Relaxed structures: USi3

Biaxial strain was applied to USi3 in the (001) plane. Positive strain is tensile. The atoms and the rest of the lattice relaxed, so that the only stress is the imposed one.

USi3 (Pm-3m), relaxed in LDA+SOC (our DFT code):
{"group": "Pm-3m", "cell": {"a": 3.97}, "sites": [["Si", "3c", 0, 0.5, 0.5], ["U", "1a", 0, 0, 0]]}

USi3 (Pm-3m), relaxed in OFR2 (VASP):
{"group": "Pm-3m", "cell": {"a": 3.994}, "sites": [["Si", "3c", 0, 0.5, 0.5], ["U", "1a", 0, 0, 0]]}

USi3 (Pm-3m), +0.5% biaxial strain in the (001) plane, relaxed in r2SCAN (our DFT code):
{"group": "P4/mmm", "cell": {"a": 4.027, "c": 3.995}, "sites": [["Si", "1c", 0.5, 0.5, 0], ["Si", "2e", 0, 0.5, 0.5], ["U", "1a", 0, 0, 0]]}

USi3 (Pm-3m), +0.5% biaxial strain in the (001) plane, relaxed in PBEsol (our DFT code):
{"group": "P4/mmm", "cell": {"a": 4.005, "c": 3.972}, "sites": [["Si", "1c", 0.5, 0.5, 0], ["Si", "2e", 0, 0.5, 0.5], ["U", "1a", 0, 0, 0]]}

USi3 (Pm-3m), +0.5% biaxial strain in the (001) plane, relaxed in LDA+SOC (our DFT code):
{"group": "P4/mmm", "cell": {"a": 3.99, "c": 3.957}, "sites": [["Si", "1c", 0.5, 0.5, 0], ["Si", "2e", 0, 0.5, 0.5], ["U", "1a", 0, 0, 0]]}

USi3 (Pm-3m), +0.5% biaxial strain in the (001) plane, relaxed in OFR2 (VASP):
{"group": "P4/mmm", "cell": {"a": 4.014, "c": 3.981}, "sites": [["Si", "1c", 0.5, 0.5, 0], ["Si", "2e", 0, 0.5, 0.5], ["U", "1a", 0, 0, 0]]}

USi3 (Pm-3m), +0.5% biaxial strain in the (001) plane, relaxed in r2SCAN+rVV10 (VASP):
{"group": "P4/mmm", "cell": {"a": 4.017, "c": 3.984}, "sites": [["Si", "1c", 0.5, 0.5, 0], ["Si", "2e", 0, 0.5, 0.5], ["U", "1a", 0, 0, 0]]}

USi3 (Pm-3m), +0.5% biaxial strain in the (001) plane, relaxed in HSE06 (our DFT code):
{"group": "P4/mmm", "cell": {"a": 4.008, "c": 3.963}, "sites": [["Si", "1c", 0.5, 0.5, 0], ["Si", "2e", 0, 0.5, 0.5], ["U", "1a", 0, 0, 0]]}

USi3 (Pm-3m), +1% biaxial strain in the (001) plane, relaxed in r2SCAN (our DFT code):
{"group": "P4/mmm", "cell": {"a": 4.047, "c": 3.982}, "sites": [["Si", "1c", 0.5, 0.5, 0], ["Si", "2e", 0, 0.5, 0.5], ["U", "1a", 0, 0, 0]]}

USi3 (Pm-3m), +1% biaxial strain in the (001) plane, relaxed in PBEsol (our DFT code):
{"group": "P4/mmm", "cell": {"a": 4.025, "c": 3.96}, "sites": [["Si", "1c", 0.5, 0.5, 0], ["Si", "2e", 0, 0.5, 0.5], ["U", "1a", 0, 0, 0]]}

USi3 (Pm-3m), +1% biaxial strain in the (001) plane, relaxed in LDA+SOC (our DFT code):
{"group": "P4/mmm", "cell": {"a": 4.009, "c": 3.945}, "sites": [["Si", "1c", 0.5, 0.5, 0], ["Si", "2e", 0, 0.5, 0.5], ["U", "1a", 0, 0, 0]]}

USi3 (Pm-3m), +1% biaxial strain in the (001) plane, relaxed in OFR2 (VASP):
{"group": "P4/mmm", "cell": {"a": 4.034, "c": 3.968}, "sites": [["Si", "1c", 0.5, 0.5, 0], ["Si", "2e", 0, 0.5, 0.5], ["U", "1a", 0, 0, 0]]}

USi3 (Pm-3m), +1% biaxial strain in the (001) plane, relaxed in r2SCAN+rVV10 (VASP):
{"group": "P4/mmm", "cell": {"a": 4.037, "c": 3.972}, "sites": [["Si", "1c", 0.5, 0.5, 0], ["Si", "2e", 0, 0.5, 0.5], ["U", "1a", 0, 0, 0]]}

USi3 (Pm-3m), +1% biaxial strain in the (001) plane, relaxed in HSE06 (our DFT code):
{"group": "P4/mmm", "cell": {"a": 4.028, "c": 3.947}, "sites": [["Si", "1c", 0.5, 0.5, 0], ["Si", "2e", 0, 0.5, 0.5], ["U", "1a", 0, 0, 0]]}

USi3 (Pm-3m), +1.5% biaxial strain in the (001) plane, relaxed in r2SCAN (our DFT code):
{"group": "P4/mmm", "cell": {"a": 4.067, "c": 3.969}, "sites": [["Si", "1c", 0.5, 0.5, 0], ["Si", "2e", 0, 0.5, 0.5], ["U", "1a", 0, 0, 0]]}

USi3 (Pm-3m), +1.5% biaxial strain in the (001) plane, relaxed in PBEsol (our DFT code):
{"group": "P4/mmm", "cell": {"a": 4.045, "c": 3.947}, "sites": [["Si", "1c", 0.5, 0.5, 0], ["Si", "2e", 0, 0.5, 0.5], ["U", "1a", 0, 0, 0]]}

USi3 (Pm-3m), +1.5% biaxial strain in the (001) plane, relaxed in LDA+SOC (our DFT code):
{"group": "P4/mmm", "cell": {"a": 4.029, "c": 3.932}, "sites": [["Si", "1c", 0.5, 0.5, 0], ["Si", "2e", 0, 0.5, 0.5], ["U", "1a", 0, 0, 0]]}

USi3 (Pm-3m), +1.5% biaxial strain in the (001) plane, relaxed in OFR2 (VASP):
{"group": "P4/mmm", "cell": {"a": 4.054, "c": 3.955}, "sites": [["Si", "1c", 0.5, 0.5, 0], ["Si", "2e", 0, 0.5, 0.5], ["U", "1a", 0, 0, 0]]}

USi3 (Pm-3m), +1.5% biaxial strain in the (001) plane, relaxed in r2SCAN+rVV10 (VASP):
{"group": "P4/mmm", "cell": {"a": 4.057, "c": 3.96}, "sites": [["Si", "1c", 0.5, 0.5, 0], ["Si", "2e", 0, 0.5, 0.5], ["U", "1a", 0, 0, 0]]}

USi3 (Pm-3m), +1.5% biaxial strain in the (001) plane, relaxed in HSE06 (our DFT code) (doubtful: the cells may be in different spin or electronic states, so their differences needn't come from the stated change):
{"group": "P4/mmm", "cell": {"a": 4.048, "c": 3.907}, "sites": [["Si", "1c", 0.5, 0.5, 0], ["Si", "2e", 0, 0.5, 0.5], ["U", "1a", 0, 0, 0]]}

USi3 (Pm-3m), +1.5% biaxial strain in the (001) plane, other dimensions held, relaxed in r2SCAN (our DFT code):
{"group": "P4/mmm", "cell": {"a": 4.067, "c": 4.007}, "sites": [["Si", "1c", 0.5, 0.5, 0], ["Si", "2e", 0, 0.5, 0.5], ["U", "1a", 0, 0, 0]]}

USi3 (Pm-3m), +1.5% biaxial strain in the (001) plane, other dimensions held, relaxed in PBEsol (our DFT code):
{"group": "P4/mmm", "cell": {"a": 4.045, "c": 3.985}, "sites": [["Si", "1c", 0.5, 0.5, 0], ["Si", "2e", 0, 0.5, 0.5], ["U", "1a", 0, 0, 0]]}

USi3 (Pm-3m), +1.5% biaxial strain in the (001) plane, other dimensions held, relaxed in LDA+SOC (our DFT code):
{"group": "P4/mmm", "cell": {"a": 4.029, "c": 3.97}, "sites": [["Si", "1c", 0.5, 0.5, 0], ["Si", "2e", 0, 0.5, 0.5], ["U", "1a", 0, 0, 0]]}

USi3 (Pm-3m), +1.5% biaxial strain in the (001) plane, other dimensions held, relaxed in OFR2 (VASP):
{"group": "P4/mmm", "cell": {"a": 4.054, "c": 3.994}, "sites": [["Si", "1c", 0.5, 0.5, 0], ["Si", "2e", 0, 0.5, 0.5], ["U", "1a", 0, 0, 0]]}

USi3 (Pm-3m), +1.5% biaxial strain in the (001) plane, other dimensions held, relaxed in r2SCAN+rVV10 (VASP):
{"group": "P4/mmm", "cell": {"a": 4.057, "c": 3.997}, "sites": [["Si", "1c", 0.5, 0.5, 0], ["Si", "2e", 0, 0.5, 0.5], ["U", "1a", 0, 0, 0]]}

USi3 (Pm-3m), +1.5% biaxial strain in the (001) plane, other dimensions held, relaxed in HSE06 (our DFT code):
{"group": "P4/mmm", "cell": {"a": 4.048, "c": 3.988}, "sites": [["Si", "1c", 0.5, 0.5, 0], ["Si", "2e", 0, 0.5, 0.5], ["U", "1a", 0, 0, 0]]}
